Relaxed structures: Ba2TiSnO6

In Ba2TiSnO6, every Ba atom was replaced by Ca, Sr or Pb. Each began in the structure of Ba2TiSnO6, and the atoms and the lattice relaxed within its symmetry.

Sr2TiSnO6 (Pmm2), held on the lattice of Ba2TiSnO6, relaxed in PBEsol (ABINIT):
{"group": "Pmm2", "cell": {"a": 4.056, "b": 8.06, "c": 4.111}, "sites": [["O", "1a", 0, 0, 0.5667], ["O", "1b", 0, 0.5, 0.547], ["O", "1c", 0.5, 0, 0.0468], ["O", "1d", 0.5, 0.5, 0.0569], ["O", "2g", 0, 0.2601, 0.0487], ["Sn", "1a", 0, 0, 0.0724], ["Sr", "2h", 0.5, 0.2598, 0.6132], ["Ti", "1b", 0, 0.5, 0.1064]]}
